Relaxed structures: Mn2RuPtP2

In Mn2RuPtP2, every P atom was replaced by As or Sb. Each began in the structure of Mn2RuPtP2, and the atoms and the lattice relaxed within its symmetry.

Mn2RuPtAs2 (Pmn21), held on the lattice of Mn2RuPtP2, spin-polarized, relaxed in PBEsol:
{"group": "Pmn2_1", "cell": {"a": 3.631, "b": 6.098, "c": 7.083}, "sites": [["As", "2a", 0, 0.0203, 0.1202], ["As", "2a", 0, 0.5037, 0.3799], ["Mn", "2a", 0, 0.2126, 0.8217], ["Mn", "2a", 0, 0.7135, 0.6728], ["Pt", "2a", 0, 0.6076, 0.0694], ["Ru", "2a", 0, 0.1014, 0.4361]]}
